PtAuAg2 (Pmm2)

The starting structure is a calculated one from the Alexandria database (agm003166390).

r2SCAN: meta-GGA DFT (our DFT code), gave the structure
HSE06: hybrid DFT (our DFT code), at the r2SCAN geometry
PBEsol: plane-wave DFT (our DFT code), relaxed for itself
r2SCAN+D3(BJ)-ATM+SOC: meta-GGA DFT (our DFT code), at the r2SCAN geometry

Computing times, on virtual CPUs of a shared Intel Xeon server
Method | k-points | One run
r2SCAN (our DFT code) | 14×10×7 | 2.4 min on 1 CPU
r2SCAN (VASP) | 14×10×7 | not given
PBEsol (our DFT code) | 14×10×7 | 66 s on 1 CPU
mBEEF (VASP) | 14×10×7 | not given
r2SCAN+D3(BJ)-ATM+SOC (our DFT code) | 14×10×7 | 2.1 min on 2 CPUs
HSE06 (our DFT code) | 13×10×7 | 57 s on 8 CPUs
One run is the wall time to compute the 4-atom cell from scratch, at fixed geometry with those k-points, plus any analysis of its bands, orbitals and charges, which differs between methods.

The Fermi velocity is from interpolated bands, which at times puts it 10 to 20% too low. HSE06 tends to make a metal's bands too wide and its moments too large, so a GGA is often nearer to measurement. The density of states is a broadened average over interpolated bands, and can be 20% or more from the value at the Fermi level itself.

The crystal is orthorhombic (Pmm2). Its primitive cell in POSCAR format:
PtAuAg2
1.0
2.8353 0 0
0 -4.0849 0
0 0 -5.7685
Ag Pt Au
2 1 1
Direct
0 0 0.5018
0.5 0.5 0.7533
0 0 0.9996
0.5 0.5 0.246

Property | Method and value
Formation energy (eV/atom) | r2SCAN gives −0.030, PBEsol gives −0.005
Volume per atom (Å³) | r2SCAN gives 16.70, PBEsol gives 16.21
Bulk modulus (GPa) | PBEsol gives 168
Density of states at E_F (states/eV per atom) | r2SCAN gives 0.32, HSE06 gives 0.27, PBEsol gives 0.35, r2SCAN+D3(BJ)-ATM+SOC gives 0.35
Shear modulus (GPa) | PBEsol gives 43
Debye temperature from elasticity (K) | PBEsol gives 222
Highest phonon at Γ (cm⁻¹) | PBEsol gives 181
Mean Fermi velocity (10⁵ m/s) | r2SCAN gives 8.7, HSE06 gives 10.2, PBEsol gives 8.1, r2SCAN+D3(BJ)-ATM+SOC gives 7.7

It has no band gap in r2SCAN. It has none in HSE06 either. The machine-learned potential MACE-MPA-0 disagrees on the bulk modulus, giving 125 GPa.

At 0 K, PBEsol finds no imaginary vibration at the zone centre.